Relaxed structures: MoRu4

The amount of Co in MoRu4 was varied, by putting it in place of one Ru atom (site 3 of 5) in cells of 30 and 10 atoms. In each cell the atoms and the lattice relaxed.

Co substituting for Ru (site 3 of 5) in MoRu4 (P-6m2), 4.17% Co, relaxed in PBEsol (VASP):
{"group": "P31m", "cell": {"a": 4.683, "c": 21.513}, "sites": [["Co", "1a", 0, 0, 0.0972], ["Mo", "1a", 0, 0, 0.2992], ["Mo", "1a", 0, 0, 0.7014], ["Mo", "2b", "1/3", "2/3", 0.2968], ["Mo", "2b", "1/3", "2/3", 0.7013], ["Ru", "1a", 0, 0, 0.4996], ["Ru", "1a", 0, 0, 0.9034], ["Ru", "2b", "1/3", "2/3", 0.098], ["Ru", "2b", "1/3", "2/3", 0.4996], ["Ru", "2b", "1/3", "2/3", 0.9035], ["Ru", "3c", 0, 0.6661, 0.4012], ["Ru", "3c", 0, 0.6662, 0.8044], ["Ru", "3c", 0, 0.6669, 0.5981], ["Ru", "3c", 0, 0.6709, 0.0013], ["Ru", "3c", 0, 0.6717, 0.1952]]}

Co substituting for Ru (site 3 of 5) in MoRu4 (P-6m2), 12.5% Co, spin-polarized, relaxed in PBEsol (VASP):
10
Lattice="-2.7014 0 0 1.3507 -2.3394 0 0 0 21.3123" pbc="T T T"
Ru -1.351 -0.78 1.988
Ru 0 -1.56 4.119
Mo -1.351 -0.78 6.344
Ru 0 -1.56 8.567
Ru -1.351 -0.78 10.691
Ru 0 -1.56 12.804
Mo -1.351 -0.78 15.044
Ru 0 -1.56 17.22
Co -1.351 -0.78 19.231
Ru 0 -1.56 21.212
